Relaxed structures: Mn2ZrTiO6

Biaxial strain was applied to Mn2ZrTiO6 in the (0001) plane. Positive strain is tensile. The atoms and the rest of the lattice relaxed, so that the only stress is the imposed one.

Mn2ZrTiO6 (R3), spin-polarized, not the ground state, relaxed in PBEsol (Quantum ESPRESSO):
{"group": "R3", "cell": {"a": 5.267, "c": 14.059}, "sites": [["Mn", "3a", 0, 0, 0.1102], ["Mn", "3a", 0, 0, 0.8893], ["O", "9b", 0.0244, 0.6907, 0.6661], ["O", "9b", 0.0522, 0.3772, 0.1691], ["Ti", "3a", 0, 0, 0.6017], ["Zr", "3a", 0, 0, 0.3933]]}

Mn2ZrTiO6 (R3), +1.2% biaxial strain in the (0001) plane, spin-polarized, not the ground state, relaxed in PBEsol (Quantum ESPRESSO):
{"group": "R3", "cell": {"a": 5.33, "c": 13.895}, "sites": [["Mn", "3a", 0, 0, 0.1115], ["Mn", "3a", 0, 0, 0.888], ["O", "9b", 0.001, 0.6435, 0.3328], ["O", "9b", 0.0537, 0.3791, 0.1689], ["Ti", "3a", 0, 0, 0.603], ["Zr", "3a", 0, 0, 0.3925]]}

Mn2ZrTiO6 (R3), +2.4% biaxial strain in the (0001) plane, spin-polarized, not the ground state, relaxed in PBEsol (Quantum ESPRESSO):
{"group": "R3", "cell": {"a": 5.394, "c": 13.739}, "sites": [["Mn", "3a", 0, 0, 0.1126], ["Mn", "3a", 0, 0, 0.8865], ["O", "9b", 0.0028, 0.6449, 0.3329], ["O", "9b", 0.0551, 0.3807, 0.1687], ["Ti", "3a", 0, 0, 0.6043], ["Zr", "3a", 0, 0, 0.3918]]}

Mn2ZrTiO6 (R3), +3.6% biaxial strain in the (0001) plane, spin-polarized, not the ground state, relaxed in PBEsol (Quantum ESPRESSO):
{"group": "R3", "cell": {"a": 5.457, "c": 13.592}, "sites": [["Mn", "3a", 0, 0, 0.1133], ["Mn", "3a", 0, 0, 0.8847], ["O", "9b", 0.0049, 0.6465, 0.3331], ["O", "9b", 0.0566, 0.3821, 0.1686], ["Ti", "3a", 0, 0, 0.6056], ["Zr", "3a", 0, 0, 0.3912]]}

Mn2ZrTiO6 (R3), +3.6% biaxial strain in the (0001) plane, other dimensions held, spin-polarized, not the ground state, relaxed in PBEsol (Quantum ESPRESSO):
{"group": "R3", "cell": {"a": 5.457, "c": 14.062}, "sites": [["Mn", "3a", 0, 0, 0.1209], ["Mn", "3a", 0, 0, 0.8899], ["O", "9b", 0.0103, 0.6885, 0.663], ["O", "9b", 0.0539, 0.3832, 0.1672], ["Ti", "3a", 0, 0, 0.6046], ["Zr", "3a", 0, 0, 0.3941]]}
